Relaxed structures from a DFT study of Ni on Si's site in GeSi (F-43m)

They can include metastable forms and reference structures, such as a clean host or a free molecule. Learned potentials proposed many of the starting structures, and made any amorphous part.

A periodic cell (Ge27NiSi26, charge -2), relaxed in r2SCAN:
54
Lattice="-8.3202 0 8.3202 0 8.3202 8.3202 -8.3202 8.3202 0" pbc="T T T"
Ge -8.32 5.561 2.774
Ge -11.056 8.315 2.752
Si -6.879 6.937 4.138
Si -9.618 9.719 4.08
Si -4.151 4.159 4.163
Ge -11.088 5.542 5.548
Ge -5.553 5.539 5.541
Ge -8.297 8.312 5.52
Ge -11.094 11.062 5.543
Ge -8.317 13.857 5.545
Ge -8.326 2.766 5.576
Ge -13.884 8.311 5.575
Si -4.143 6.929 6.914
Si -9.717 6.966 6.924
Si -6.925 9.713 6.922
Si -9.715 12.474 6.924
Si -6.925 4.168 6.952
Si -12.564 9.72 7.013
Ge -11.05 2.763 8.313
Ge -13.862 5.558 8.319
Ge -8.333 5.57 8.304
Ge -11.126 8.315 8.34
Ge -5.53 8.319 8.31
Ge -8.32 11.088 8.319
Ge -11.092 13.856 8.325
Ge -16.55 8.395 8.385
Ge -5.723 2.78 8.479
Si -9.669 4.158 9.718
Si -6.929 6.944 9.706
Ni -15.258 9.654 9.7
Si -9.72 9.714 9.712
Si -4.14 9.714 9.701
Si -12.51 12.482 9.701
Si -6.932 12.486 9.707
Si -9.682 15.257 9.65
Si -12.508 6.944 9.761
Ge -16.454 11.1 10.941
Ge -13.958 8.407 11.019
Ge -11.095 5.539 11.078
Ge -8.327 8.319 11.101
Ge -11.125 11.087 11.103
Ge -5.544 11.088 11.093
Ge -13.846 13.895 11.113
Si -9.723 6.93 12.49
Si -12.51 9.647 12.453
Si -6.936 9.712 12.493
Si -15.25 12.489 12.465
Si -9.701 12.469 12.477
Si -12.459 15.286 12.494
Ge -13.849 11.088 13.844
Ge -11.093 8.354 13.863
Si -9.671 9.643 15.278
Si -12.472 12.469 15.263
Si -15.303 15.248 15.267

A periodic cell (Ge27NiSi26, charge -2, atomic moments summing to 1.4 μB), relaxed in r2SCAN:
54
Lattice="-8.3202 0 8.3202 0 8.3202 8.3202 -8.3202 8.3202 0" pbc="T T T"
Ge -5.546 2.787 2.77
Ge -8.312 5.601 2.771
Si -9.687 9.72 4.141
Si -4.154 4.18 4.163
Si -6.881 6.977 4.152
Ge -11.092 5.544 5.547
Ge -13.862 8.314 5.547
Ge -8.318 8.313 5.544
Ge -11.091 11.089 5.545
Ge -8.324 2.778 5.553
Ge -5.565 5.545 5.55
Si -9.693 6.923 6.945
Si -4.152 6.934 6.924
Si -6.931 9.718 6.931
Si -9.708 12.498 6.929
Si -6.893 4.122 6.959
Si -12.496 9.721 6.95
Ge -8.29 0.133 8.341
Ge -11.083 2.779 8.312
Ge -8.315 5.505 8.322
Ge -13.866 5.601 8.324
Ge -11.093 8.315 8.32
Ge -5.546 8.315 8.32
Ge -8.313 11.11 8.323
Ge -11.094 13.868 8.337
Ge -13.966 10.978 8.407
Si -9.677 4.121 9.742
Si -6.933 6.919 9.706
Ni -15.242 9.601 9.713
Si -9.705 9.719 9.707
Si -4.156 9.717 9.705
Si -12.508 12.44 9.671
Si -6.929 12.519 9.707
Si -9.691 15.301 9.664
Si -12.486 6.978 9.755
Ge -16.548 10.977 10.992
Ge -11.088 5.545 11.072
Ge -8.319 8.315 11.093
Ge -13.886 8.433 11.077
Ge -11.098 11.099 11.099
Ge -13.868 13.828 11.09
Ge -11.09 16.634 11.094
Si -15.287 12.44 12.449
Si -9.712 6.931 12.485
Si -12.467 9.688 12.489
Si -6.931 9.716 12.48
Si -9.69 12.498 12.466
Si -12.488 15.243 12.469
Ge -11.091 8.335 13.864
Ge -13.859 11.098 13.856
Ge -16.619 13.865 13.863
Si -9.715 9.69 15.241
Si -12.493 12.496 15.267
Si -15.294 15.3 15.264

A periodic cell (Ge27NiSi26), relaxed in r2SCAN:
54
Lattice="-8.3202 0 8.3202 0 8.3202 8.3202 -8.3202 8.3202 0" pbc="T T T"
Ge -5.551 2.797 2.769
Ge -8.291 5.632 2.769
Si -4.151 4.162 4.168
Si -6.878 6.991 4.169
Si -9.689 9.658 4.164
Ge -2.771 8.297 5.55
Ge -5.54 5.54 5.566
Ge -11.083 5.571 5.557
Ge -8.296 8.319 5.58
Ge -11.083 11.107 5.557
Si -4.157 6.928 6.948
Si -12.478 9.658 6.949
Si -9.694 12.483 6.946
Si -6.923 4.106 6.955
Si -9.681 6.923 6.959
Si -6.915 9.724 6.959
Ge -8.35 0.221 8.272
Ge -8.31 5.509 8.33
Ge -13.874 5.631 8.346
Ge -11.062 8.321 8.344
Ge -5.545 8.311 8.337
Ge -8.298 11.113 8.342
Ge -11.084 13.871 8.331
Ge -13.947 10.974 8.399
Si -9.68 4.104 9.715
Si -6.926 6.908 9.713
Ni -15.244 9.533 9.713
Si -9.682 9.724 9.725
Si -4.169 9.726 9.706
Si -12.494 12.424 9.719
Si -6.926 12.532 9.715
Si -9.684 15.327 9.688
Si -12.479 6.996 9.757
Ge -16.555 10.973 11.019
Ge -11.08 5.543 11.099
Ge -8.303 8.311 11.094
Ge -2.792 8.326 11.091
Ge -13.828 8.511 11.147
Ge -11.056 11.112 11.122
Ge -13.862 13.835 11.1
Si -9.694 6.929 12.481
Si -12.413 9.734 12.547
Si -6.934 9.725 12.471
Si -15.245 12.425 12.47
Si -9.681 12.545 12.467
Si -12.485 15.24 12.474
Ge -5.548 8.323 13.846
Ge -8.333 11.115 13.841
Ge -13.838 11.111 13.904
Ge -16.632 13.868 13.869
Si -9.772 9.744 15.187
Si -12.493 12.545 15.279
Si -15.276 15.32 15.267
Ge -11.119 11.116 16.627

A periodic cell (Ge27NiSi26, atomic moments summing to 1.3 μB), relaxed in r2SCAN:
54
Lattice="-8.3202 0 8.3202 0 8.3202 8.3202 -8.3202 8.3202 0" pbc="T T T"
Si -6.924 6.944 4.136
Si -9.679 9.683 4.14
Si -4.163 4.162 4.152
Ge -2.773 2.788 5.544
Ge -11.09 5.54 5.549
Ge -5.544 5.56 5.533
Ge -8.308 8.312 5.547
Ge -0.002 5.557 5.554
Si -6.934 4.161 6.93
Si -9.707 6.933 6.931
Si -4.155 6.937 6.925
Si -6.927 9.709 6.932
Si -9.7 12.478 6.937
Si -12.5 9.684 6.956
Ge -8.32 5.552 8.316
Ge -2.762 5.558 8.312
Ge -11.094 8.314 8.328
Ge -5.543 8.318 8.319
Ge -8.316 11.088 8.324
Ge -5.591 2.785 8.364
Ge -16.567 8.383 8.382
Si -9.702 4.159 9.701
Si -12.502 6.946 9.712
Si -6.931 6.933 9.708
Ni -15.26 9.748 9.699
Si -9.708 9.708 9.71
Si -4.154 9.708 9.703
Si -12.477 12.479 9.719
Si -6.93 12.481 9.706
Si -9.684 15.257 9.702
Ge -13.945 8.395 11.019
Ge -8.268 2.784 11.053
Ge -11.104 5.561 11.093
Ge -8.32 8.319 11.095
Ge -11.101 11.081 11.102
Ge -5.547 11.088 11.09
Ge -13.857 13.878 11.101
Ge -8.32 13.861 11.097
Ge -11.085 16.635 11.083
Si -9.71 6.935 12.483
Si -12.501 9.672 12.458
Si -6.934 9.709 12.482
Si -15.239 12.48 12.485
Si -9.707 12.467 12.485
Si -12.468 15.257 12.486
Ge -11.093 8.334 13.863
Ge -5.551 8.314 13.867
Ge -13.854 11.082 13.86
Ge -8.323 11.082 13.877
Si -9.684 9.672 15.27
Si -12.47 12.467 15.254
Si -15.255 15.257 15.269
Ge -11.076 11.08 16.635
Ge -13.86 13.862 16.636

A periodic cell (Ge27NiSi26, charge -4), relaxed in r2SCAN:
54
Lattice="-8.3202 0 8.3202 0 8.3202 8.3202 -8.3202 8.3202 0" pbc="T T T"
Ge -5.553 2.778 2.791
Ge -8.33 5.577 2.786
Ge -11.081 8.303 2.79
Si -6.886 6.982 4.144
Si -9.646 9.75 4.099
Si -4.158 4.201 4.165
Ge -2.722 2.778 5.498
Ge -5.584 5.561 5.543
Ge -8.338 8.302 5.537
Ge -8.315 2.765 5.604
Ge -13.861 8.314 5.59
Si -4.144 6.942 6.911
Si -6.947 9.715 6.925
Si -12.45 9.778 6.906
Si -9.706 12.518 6.927
Si -6.861 4.138 6.969
Si -9.705 6.924 6.967
Ge -11.053 2.772 8.338
Ge -8.317 5.49 8.334
Ge -13.864 5.577 8.318
Ge -11.136 8.313 8.321
Ge -5.543 8.316 8.314
Ge -8.337 11.099 8.328
Ge -11.086 13.883 8.348
Ge -13.894 11.01 8.351
Ge -16.522 8.44 8.458
Ni -15.155 9.717 9.607
Si -12.506 12.466 9.637
Si -6.934 6.921 9.71
Si -9.731 9.707 9.715
Si -4.153 9.713 9.72
Si -6.935 12.505 9.71
Si -9.69 15.299 9.66
Si -9.646 4.113 9.79
Si -12.538 6.985 9.776
Ge -16.462 10.926 10.919
Ge -14.012 8.447 10.975
Ge -11.11 5.553 11.052
Ge -8.333 8.306 11.108
Ge -11.144 11.091 11.095
Ge -13.872 13.816 11.093
Si -12.542 9.649 12.438
Si -15.33 12.439 12.422
Si -9.737 6.928 12.507
Si -6.937 9.706 12.508
Si -9.694 12.455 12.478
Si -12.504 15.243 12.485
Ge -13.881 11.096 13.83
Ge -11.096 8.383 13.866
Ge -11.091 13.847 13.873
Ge -16.602 13.872 13.881
Si -9.663 9.645 15.317
Si -12.489 12.462 15.268
Si -15.318 15.303 15.304

A periodic cell (Ge27NiSi26, charge -3, atomic moments summing to 0.7 μB), relaxed in r2SCAN:
54
Lattice="-8.3202 0 8.3202 0 8.3202 8.3202 -8.3202 8.3202 0" pbc="T T T"
Ge -5.541 2.781 2.778
Ge -8.323 5.572 2.779
Ge -11.063 8.32 2.775
Si -6.881 6.97 4.132
Si -9.664 9.758 4.123
Si -4.155 4.192 4.166
Ge -5.573 5.559 5.541
Ge -8.318 8.318 5.522
Ge -11.097 11.086 5.549
Ge -8.313 2.773 5.587
Ge -11.086 5.539 5.552
Ge -13.865 8.316 5.575
Si -9.698 6.944 6.943
Si -4.139 6.941 6.911
Si -6.933 9.717 6.921
Si -9.712 12.506 6.929
Si -6.882 4.148 6.97
Si -12.525 9.756 6.979
Ge -11.049 2.773 8.326
Ge -8.318 5.527 8.323
Ge -13.858 5.572 8.315
Ge -11.121 8.317 8.322
Ge -5.535 8.323 8.312
Ge -8.322 11.102 8.319
Ge -11.09 13.875 8.343
Ge -16.542 8.412 8.409
Ge -13.999 11.025 8.455
Si -6.928 6.937 9.707
Ni -15.269 9.681 9.711
Si -9.719 9.715 9.707
Si -4.142 9.717 9.709
Si -12.512 12.47 9.666
Si -6.93 12.503 9.708
Si -9.681 15.284 9.658
Si -9.669 4.148 9.76
Si -12.509 6.97 9.761
Ge -13.968 8.428 10.996
Ge -16.508 11.036 10.98
Ge -11.099 5.559 11.067
Ge -8.323 8.321 11.101
Ge -11.124 11.095 11.094
Ge -13.86 13.855 11.101
Si -12.518 9.659 12.443
Si -9.725 6.942 12.497
Si -6.929 9.716 12.496
Si -15.294 12.476 12.456
Si -9.695 12.468 12.479
Si -12.475 15.265 12.482
Ge -13.865 11.096 13.836
Ge -11.093 8.377 13.864
Ge -16.619 13.876 13.873
Si -9.664 9.654 15.292
Si -12.477 12.467 15.264
Si -15.302 15.281 15.276

A periodic cell (Ge27NiSi26, charge -1, atomic moments summing to 0.7 μB), relaxed in r2SCAN:
54
Lattice="-8.3202 0 8.3202 0 8.3202 8.3202 -8.3202 8.3202 0" pbc="T T T"
Ge -8.308 5.593 2.768
Si -9.653 9.688 4.112
Si -4.153 4.156 4.161
Si -6.878 6.957 4.154
Ge -5.548 5.536 5.55
Ge -11.092 5.552 5.546
Ge -8.3 8.312 5.543
Ge -11.091 11.078 5.545
Ge -8.317 13.86 5.543
Si -6.925 4.138 6.947
Si -9.706 6.942 6.934
Si -4.155 6.928 6.928
Si -6.924 9.716 6.932
Si -9.706 12.473 6.931
Si -12.527 9.688 6.981
Ge -8.3 0.138 8.323
Ge -8.326 5.539 8.31
Ge -13.872 5.594 8.329
Ge -11.1 8.313 8.339
Ge -5.543 8.316 8.32
Ge -8.31 11.097 8.327
Ge -11.093 13.86 8.321
Ge -14 11.041 8.432
Si -9.68 4.132 9.711
Si -6.932 6.925 9.706
Ni -15.242 9.583 9.711
Si -9.707 9.717 9.712
Si -4.154 9.718 9.699
Si -12.504 12.453 9.703
Si -6.93 12.506 9.708
Si -9.688 15.284 9.664
Si -12.491 6.961 9.759
Ge -16.511 11.039 10.968
Ge -11.087 5.536 11.084
Ge -8.32 8.316 11.093
Ge -2.763 8.316 11.076
Ge -13.878 8.436 11.094
Ge -11.095 11.097 11.107
Ge -5.549 11.096 11.088
Ge -13.857 13.863 11.102
Si -9.712 6.928 12.481
Si -12.459 9.687 12.501
Si -6.939 9.716 12.479
Si -15.254 12.457 12.462
Si -9.695 12.504 12.466
Si -12.476 15.263 12.479
Ge -11.093 8.322 13.866
Ge -5.559 8.314 13.868
Ge -13.848 11.098 13.866
Ge -8.334 11.1 13.865
Si -9.725 9.69 15.228
Si -12.489 12.505 15.266
Si -15.295 15.281 15.262
Ge -11.087 11.098 16.622

A periodic cell (Ge27NiSi26, charge -1, atomic moments summing to 2 μB), relaxed in r2SCAN:
54
Lattice="-8.3202 0 8.3202 0 8.3202 8.3202 -8.3202 8.3202 0" pbc="T T T"
Ge -5.544 2.773 2.773
Ge -8.323 5.546 2.779
Si -6.922 6.961 4.13
Si -4.163 4.182 4.154
Si -9.708 9.709 4.164
Ge -2.772 2.794 5.544
Ge -5.558 5.568 5.532
Ge -8.323 8.307 5.544
Ge -8.314 2.761 5.565
Si -6.906 4.151 6.937
Si -9.697 6.913 6.937
Si -4.153 6.943 6.923
Si -12.471 9.707 6.929
Si -6.935 9.707 6.928
Si -9.701 12.499 6.936
Ge -11.074 2.761 8.322
Ge -13.857 5.548 8.313
Ge -8.312 5.52 8.325
Ge -2.761 5.567 8.326
Ge -11.089 8.306 8.313
Ge -5.546 8.317 8.32
Ge -13.88 11.053 8.339
Ge -8.319 11.093 8.319
Ge -16.553 8.392 8.404
Si -9.701 4.151 9.729
Si -6.931 6.927 9.708
Si -12.504 6.963 9.713
Si -9.709 9.707 9.704
Si -4.154 9.707 9.709
Ni -15.257 9.792 9.7
Si -12.478 12.471 9.689
Si -6.93 12.489 9.705
Si -9.682 15.277 9.702
Ge -13.957 8.403 11
Ge -11.105 5.569 11.081
Ge -8.318 8.317 11.094
Ge -16.617 11.054 11.075
Ge -11.104 11.082 11.094
Ge -13.867 13.843 11.091
Ge -11.091 16.629 11.099
Si -12.507 9.674 12.45
Si -9.713 6.942 12.485
Si -6.927 9.707 12.485
Si -15.27 12.471 12.479
Si -9.699 12.46 12.481
Si -12.479 15.233 12.479
Ge -8.309 5.566 13.876
Ge -11.093 8.344 13.864
Ge -13.863 11.082 13.852
Ge -11.088 13.843 13.868
Ge -13.857 16.628 13.867
Si -9.678 9.673 15.28
Si -12.477 12.461 15.256
Si -15.257 15.277 15.277

A periodic cell (Ge64NiSi63, charge -2), relaxed in r2SCAN:
128
Lattice="-11.0936 0 11.0936 0 11.0936 11.0936 -11.0936 11.0936 0" pbc="T T T"
Ge -13.817 11.088 2.743
Ge -11.087 8.341 2.77
Ge -5.553 8.312 2.767
Si -9.65 9.701 4.146
Si -12.365 12.491 4.055
Si -4.146 4.153 4.154
Si -6.929 6.922 4.164
Ge -5.542 5.529 5.547
Ge -13.862 8.322 5.545
Ge -16.632 11.092 5.55
Ge -11.067 11.082 5.512
Ge -13.818 13.846 5.5
Ge -11.095 5.546 5.552
Ge -8.324 8.303 5.55
Si -6.938 4.156 6.943
Si -9.698 6.929 6.94
Si -4.162 6.928 6.933
Si -12.471 9.723 6.919
Si -6.93 9.702 6.925
Si -15.253 12.487 6.935
Si -9.701 12.484 6.913
Si -12.477 15.247 6.924
Ge -13.864 5.545 8.324
Ge -8.329 5.543 8.323
Ge -16.643 8.322 8.325
Ge -11.092 8.328 8.31
Ge -5.547 8.322 8.322
Ge -13.872 11.092 8.32
Ge -8.318 11.096 8.311
Ge -11.09 13.857 8.313
Ge -13.876 16.619 8.316
Ge -11.092 19.393 8.316
Ge -11.103 2.766 8.351
Ge -16.691 13.847 8.367
Si -9.705 4.168 9.723
Si -6.932 6.928 9.705
Si -12.487 6.958 9.703
Si -15.276 9.725 9.72
Si -9.702 9.71 9.703
Si -4.149 9.705 9.703
Si -12.484 12.482 9.707
Si -6.925 12.48 9.701
Si -15.269 15.245 9.713
Si -9.708 15.251 9.703
Si -12.487 18.01 9.701
Si -18.142 12.491 9.813
Ge -13.822 2.762 11.087
Ge -16.632 5.545 11.094
Ge -11.109 5.564 11.078
Ge -19.418 8.341 11.099
Ge -13.881 8.329 11.096
Ge -8.319 8.318 11.094
Ge -16.687 11.088 11.122
Ge -11.094 11.093 11.094
Ge -5.535 11.096 11.094
Ge -22.103 11.158 11.141
Ge -13.878 13.856 11.1
Ge -8.316 13.864 11.092
Ge -16.648 16.631 11.105
Ge -11.091 16.635 11.098
Ge -13.861 19.403 11.097
Ge -8.512 2.783 11.258
Si -12.444 20.805 12.419
Si -12.44 4.154 12.49
Si -15.248 6.93 12.491
Si -9.706 6.929 12.481
Si -18.063 9.716 12.541
Si -12.486 9.711 12.486
Si -6.927 9.709 12.478
Ni -20.802 12.407 12.481
Si -15.281 12.484 12.488
Si -9.706 12.482 12.482
Si -4.134 12.483 12.473
Si -6.926 15.25 12.482
Si -18.063 15.252 12.477
Si -12.487 15.25 12.48
Si -15.258 18.024 12.472
Si -9.707 18.034 12.481
Ge -21.987 13.878 13.711
Ge -19.495 11.164 13.818
Ge -13.856 5.536 13.856
Ge -11.094 8.318 13.867
Ge -13.88 11.096 13.869
Ge -8.317 11.092 13.87
Ge -16.681 13.86 13.878
Ge -11.097 13.864 13.871
Ge -5.535 13.856 13.862
Ge -13.872 16.64 13.87
Ge -8.323 16.634 13.864
Ge -19.394 16.664 13.889
Ge -16.621 19.425 13.869
Si -18.05 12.424 15.241
Si -15.265 15.243 15.247
Si -20.798 15.267 15.244
Si -12.471 18.033 15.245
Si -15.226 20.821 15.243
Si -12.482 6.928 15.256
Si -15.267 9.703 15.258
Si -9.709 9.709 15.259
Si -12.489 12.48 15.261
Si -6.929 12.483 15.257
Si -9.706 15.25 15.259
Si -18.014 18.054 15.264
Ge -13.867 8.321 16.639
Ge -16.642 11.106 16.641
Ge -11.095 11.095 16.649
Ge -19.4 13.863 16.615
Ge -8.325 13.857 16.649
Ge -22.18 16.638 16.641
Ge -16.639 16.64 16.643
Ge -13.878 13.865 16.651
Ge -19.411 19.423 16.656
Si -12.484 9.703 18.035
Si -15.253 12.455 18.028
Si -9.713 12.482 18.049
Si -18.029 15.245 18.025
Si -12.474 15.244 18.036
Si -20.807 18.022 18.022
Si -15.251 18.029 18.03
Si -18.033 20.818 18.046
Ge -13.866 11.106 19.413
Ge -16.625 13.865 19.409
Ge -19.41 16.641 19.412
Ge -19.442 22.175 19.451
Si -12.455 12.419 20.817
Si -15.237 15.241 20.813
Si -18.033 18.032 20.813
Si -20.858 20.788 20.813

A periodic cell (Ge64NiSi63), relaxed in r2SCAN:
128
Lattice="-11.0936 0 11.0936 0 11.0936 11.0936 -11.0936 11.0936 0" pbc="T T T"
Ge -2.757 5.511 2.765
Ge -8.323 5.565 2.77
Ge -11.075 8.385 2.758
Si -9.667 9.76 4.147
Si -12.45 12.445 4.134
Si -4.158 4.149 4.159
Si -6.93 6.942 4.162
Ge -5.549 5.542 5.544
Ge -11.092 5.568 5.533
Ge -13.863 8.33 5.546
Ge -8.318 8.329 5.547
Ge -2.77 8.299 5.54
Ge -13.852 13.862 5.534
Ge -11.086 16.609 5.532
Ge -11.08 11.088 5.558
Ge -5.513 11.082 5.581
Si -6.934 4.15 6.935
Si -9.701 6.927 6.94
Si -4.16 6.919 6.934
Si -12.474 9.703 6.941
Si -6.928 9.702 6.942
Si -15.25 12.457 6.937
Si -9.697 12.484 6.942
Si -12.477 15.243 6.933
Ge -8.328 5.513 8.335
Ge -13.87 5.554 8.318
Ge -16.642 8.33 8.323
Ge -11.09 8.311 8.324
Ge -5.553 8.298 8.325
Ge -13.856 11.092 8.333
Ge -8.318 11.087 8.329
Ge -2.816 11.082 8.277
Ge -16.653 13.863 8.335
Ge -11.085 13.87 8.327
Ge -5.549 13.868 8.324
Ge -13.864 16.636 8.323
Si -9.716 4.099 9.735
Si -12.477 6.927 9.711
Si -6.939 6.904 9.711
Si -15.25 9.704 9.714
Si -9.704 9.698 9.713
Si -4.169 9.701 9.699
Si -18.056 12.445 9.735
Si -12.473 12.489 9.715
Si -6.935 12.481 9.712
Si -15.255 15.244 9.71
Si -9.706 15.266 9.714
Si -12.481 18.035 9.706
Ge -11.134 0.195 11.036
Ge -11.097 5.524 11.089
Ge -16.653 5.568 11.094
Ge -13.865 8.313 11.097
Ge -8.321 8.301 11.094
Ge -2.761 8.342 11.089
Ge -19.432 8.384 11.111
Ge -16.634 11.09 11.108
Ge -11.092 11.089 11.096
Ge -5.549 11.087 11.093
Ge -13.862 13.87 11.103
Ge -8.322 13.871 11.097
Ge -16.657 16.608 11.102
Ge -11.089 16.658 11.099
Ge -19.523 13.74 11.181
Si -12.444 4.094 12.471
Si -15.248 6.928 12.486
Si -9.707 6.91 12.48
Si -12.475 9.698 12.482
Si -6.938 9.698 12.476
Si -18.053 9.769 12.519
Ni -20.799 12.282 12.48
Si -15.247 12.484 12.49
Si -9.706 12.48 12.481
Si -4.168 12.487 12.471
Si -18.068 15.184 12.491
Si -12.473 15.266 12.481
Si -6.938 15.266 12.48
Si -15.255 18.026 12.477
Si -9.707 18.057 12.481
Si -12.451 20.873 12.451
Ge -22.089 13.739 13.769
Ge -16.646 8.335 13.868
Ge -11.094 8.301 13.866
Ge -13.861 11.087 13.868
Ge -8.322 11.086 13.866
Ge -2.785 11.094 13.859
Ge -19.38 11.267 13.919
Ge -16.623 13.869 13.889
Ge -11.091 13.871 13.865
Ge -5.553 13.869 13.861
Ge -19.411 16.619 13.871
Ge -13.852 16.662 13.866
Ge -16.641 19.408 13.865
Si -12.477 6.904 15.248
Si -9.712 9.697 15.249
Si -6.94 12.485 15.246
Si -20.791 15.188 15.22
Si -9.707 15.267 15.247
Si -18.03 18.021 15.249
Si -12.463 18.067 15.237
Si -15.247 9.702 15.258
Si -17.954 12.485 15.33
Si -12.476 12.481 15.251
Si -15.238 15.274 15.255
Si -15.259 20.797 15.252
Ge -8.322 8.313 16.637
Ge -11.095 11.087 16.637
Ge -5.552 11.097 16.633
Ge -13.865 13.869 16.636
Ge -8.326 13.87 16.633
Ge -16.639 16.647 16.642
Ge -19.392 13.871 16.661
Si -12.488 9.701 18.017
Si -15.257 12.487 18.023
Si -9.715 12.487 18.017
Si -18.024 15.274 18.046
Si -12.485 15.275 18.007
Si -20.803 18.024 18.023
Si -15.254 18.037 18.027
Si -18.029 20.796 18.018
Ge -11.097 8.337 19.419
Ge -8.327 11.091 19.397
Ge -11.116 13.874 19.39
Ge -19.415 16.662 19.429
Si -12.562 12.492 20.715
Si -15.272 15.273 20.798
Si -18.045 18.068 20.818
Si -20.83 20.866 20.819
Ge -13.887 13.873 22.165

A periodic cell (Ge64NiSi63, charge -1, atomic moments summing to 0.7 μB), relaxed in r2SCAN:
128
Lattice="-11.0936 0 11.0936 0 11.0936 11.0936 -11.0936 11.0936 0" pbc="T T T"
Ge -2.761 5.527 2.765
Ge -5.547 8.318 2.774
Ge -11.079 8.366 2.764
Si -12.403 12.47 4.089
Si -4.151 4.151 4.156
Si -6.929 6.929 4.163
Si -9.654 9.726 4.152
Ge -5.545 0.002 5.545
Ge -5.544 5.535 5.546
Ge -11.092 5.558 5.541
Ge -13.862 8.327 5.544
Ge -2.771 8.311 5.543
Ge -11.073 11.085 5.534
Ge -13.832 13.855 5.515
Ge -11.085 16.625 5.539
Ge -8.318 8.313 5.551
Ge -5.527 11.091 5.567
Si -6.936 4.152 6.939
Si -9.698 6.928 6.94
Si -4.159 6.923 6.933
Si -12.473 9.714 6.929
Si -6.929 9.703 6.936
Si -15.252 12.475 6.934
Si -9.698 12.484 6.925
Si -12.476 15.245 6.928
Ge -13.866 5.55 8.321
Ge -8.328 5.529 8.329
Ge -16.642 8.327 8.324
Ge -11.09 8.321 8.316
Ge -5.548 8.311 8.323
Ge -13.865 11.095 8.324
Ge -8.32 11.092 8.32
Ge -2.795 11.092 8.297
Ge -11.086 13.863 8.318
Ge -13.868 16.628 8.319
Ge -11.094 19.411 8.322
Ge -16.672 13.855 8.352
Si -9.71 4.138 9.728
Si -12.482 6.945 9.706
Si -6.935 6.918 9.707
Si -15.261 9.716 9.716
Si -9.704 9.705 9.709
Si -4.159 9.702 9.703
Si -12.479 12.487 9.709
Si -6.93 12.481 9.706
Si -15.26 15.244 9.71
Si -9.705 15.258 9.707
Si -12.481 18.021 9.705
Si -18.101 12.47 9.778
Ge -11.086 0.127 11.082
Ge -11.103 5.548 11.083
Ge -16.644 5.557 11.094
Ge -13.873 8.322 11.097
Ge -8.319 8.311 11.094
Ge -19.425 8.366 11.106
Ge -16.659 11.088 11.115
Ge -11.093 11.094 11.094
Ge -5.542 11.093 11.093
Ge -13.87 13.863 11.101
Ge -8.317 13.868 11.094
Ge -16.651 16.622 11.101
Ge -11.087 16.644 11.1
Ge -13.859 19.415 11.094
Ge -19.564 13.814 11.219
Si -12.453 20.836 12.433
Si -12.447 4.131 12.479
Si -15.247 6.928 12.488
Si -9.706 6.921 12.48
Si -18.046 9.733 12.533
Si -12.479 9.705 12.482
Si -6.932 9.705 12.477
Ni -20.791 12.33 12.487
Si -15.264 12.485 12.488
Si -9.705 12.482 12.481
Si -4.148 12.485 12.471
Si -18.063 15.222 12.482
Si -12.48 15.257 12.481
Si -6.931 15.257 12.482
Si -15.257 18.024 12.476
Si -9.707 18.047 12.48
Ge -22.044 13.814 13.73
Ge -13.847 22.184 13.848
Ge -11.093 8.311 13.867
Ge -13.868 11.093 13.866
Ge -8.319 11.091 13.867
Ge -19.414 11.196 13.884
Ge -16.652 13.866 13.883
Ge -11.093 13.867 13.869
Ge -5.542 13.862 13.861
Ge -19.402 16.643 13.879
Ge -13.862 16.65 13.868
Ge -8.324 16.645 13.863
Ge -16.632 19.417 13.867
Si -20.797 15.228 15.228
Si -12.466 18.052 15.239
Si -15.244 20.81 15.247
Si -12.479 6.918 15.252
Si -15.252 9.704 15.257
Si -9.709 9.705 15.254
Si -17.993 12.453 15.29
Si -12.482 12.481 15.256
Si -6.934 12.485 15.251
Si -15.252 15.259 15.251
Si -9.705 15.257 15.254
Si -18.022 18.038 15.257
Ge -11.094 11.092 16.643
Ge -19.396 13.867 16.634
Ge -13.871 13.868 16.643
Ge -8.325 13.862 16.643
Ge -16.638 16.645 16.642
Ge -19.413 19.416 16.646
Si -12.484 9.703 18.026
Si -15.254 12.472 18.026
Si -9.715 12.485 18.036
Si -18.027 15.26 18.032
Si -12.479 15.261 18.019
Si -20.804 18.023 18.023
Si -15.252 18.034 18.028
Si -18.031 20.809 18.033
Ge -16.635 13.867 19.411
Ge -11.111 13.87 19.417
Ge -19.411 16.651 19.42
Ge -19.431 22.181 19.427
Si -12.515 12.458 20.761
Si -15.257 15.259 20.803
Si -18.039 18.052 20.815
Si -20.847 20.827 20.816
Ge -13.856 13.868 22.17
